Relaxed structures: Cu2GeSe3

Biaxial strain was applied to Cu2GeSe3 in the (001) plane. Positive strain is tensile. Indices refer to the conventional cell of the ordered crystal (Imm2). The atoms and the rest of the lattice relaxed, so that the only stress is the imposed one.

Cu2GeSe3 (Imm2), relaxed in LDA (SIESTA):
{"group": "Imm2", "cell": {"a": 4.002, "b": 11.655, "c": 5.424}, "sites": [["Cu", "4d", 0, 0.1676, 0.736], ["Ge", "2b", 0, 0.5, 0.7654], ["Se", "2a", 0, 0, 0.985], ["Se", "4d", 0, 0.3269, 0.0078]]}

Cu2GeSe3 (Imm2), -0.5% biaxial strain in the (001) plane, relaxed in r2SCAN (VASP):
{"group": "Imm2", "cell": {"a": 3.966, "b": 11.67, "c": 5.574}, "sites": [["Cu", "4d", 0, 0.1669, 0.262], ["Ge", "2b", 0, 0.5, 0.2324], ["Se", "2a", 0, 0, 0.0062], ["Se", "4d", 0, 0.3299, 0.9997]]}

Cu2GeSe3 (Imm2), -0.5% biaxial strain in the (001) plane, relaxed in LDA (SIESTA):
{"group": "Imm2", "cell": {"a": 3.982, "b": 11.595, "c": 5.464}, "sites": [["Cu", "4d", 0, 0.1674, 0.7359], ["Ge", "2b", 0, 0.5, 0.7658], ["Se", "2a", 0, 0, 0.9857], ["Se", "4d", 0, 0.3266, 0.0073]]}

Cu2GeSe3 (Imm2), +0.5% biaxial strain in the (001) plane, relaxed in r2SCAN (VASP):
{"group": "Imm2", "cell": {"a": 4.006, "b": 11.787, "c": 5.505}, "sites": [["Cu", "4d", 0, 0.1673, 0.2621], ["Ge", "2b", 0, 0.5, 0.2329], ["Se", "2a", 0, 0, 0.0071], ["Se", "4d", 0, 0.3304, 0.9989]]}

Cu2GeSe3 (Imm2), +0.5% biaxial strain in the (001) plane, relaxed in LDA (SIESTA):
{"group": "Imm2", "cell": {"a": 4.022, "b": 11.712, "c": 5.384}, "sites": [["Cu", "4d", 0, 0.1678, 0.736], ["Ge", "2b", 0, 0.5, 0.7649], ["Se", "2a", 0, 0, 0.9843], ["Se", "4d", 0, 0.3271, 0.0084]]}

Cu2GeSe3 (Imm2), +1% biaxial strain in the (001) plane, relaxed in r2SCAN (VASP):
{"group": "Imm2", "cell": {"a": 4.026, "b": 11.846, "c": 5.47}, "sites": [["Cu", "4d", 0, 0.1676, 0.7379], ["Ge", "2b", 0, 0.5, 0.7668], ["Se", "2a", 0, 0, 0.9925], ["Se", "4d", 0, 0.3306, 0.0015]]}

Cu2GeSe3 (Imm2), +1% biaxial strain in the (001) plane, relaxed in LDA (SIESTA):
{"group": "Imm2", "cell": {"a": 4.042, "b": 11.77, "c": 5.343}, "sites": [["Cu", "4d", 0, 0.168, 0.736], ["Ge", "2b", 0, 0.5, 0.7645], ["Se", "2a", 0, 0, 0.9836], ["Se", "4d", 0, 0.3273, 0.0089]]}

Cu2GeSe3 (Imm2), +1% biaxial strain in the (001) plane, other dimensions held, relaxed in r2SCAN (VASP):
{"group": "Imm2", "cell": {"a": 4.026, "b": 11.846, "c": 5.539}, "sites": [["Cu", "4d", 0, 0.1674, 0.7379], ["Ge", "2b", 0, 0.5, 0.7672], ["Se", "2a", 0, 0, 0.9933], ["Se", "4d", 0, 0.3306, 0.0008]]}

Cu2GeSe3 (Imm2), +1% biaxial strain in the (001) plane, other dimensions held, relaxed in LDA (SIESTA):
{"group": "Imm2", "cell": {"a": 4.042, "b": 11.77, "c": 5.425}, "sites": [["Cu", "4d", 0, 0.168, 0.7364], ["Ge", "2b", 0, 0.5, 0.7646], ["Se", "2a", 0, 0, 0.984], ["Se", "4d", 0, 0.3272, 0.0083]]}
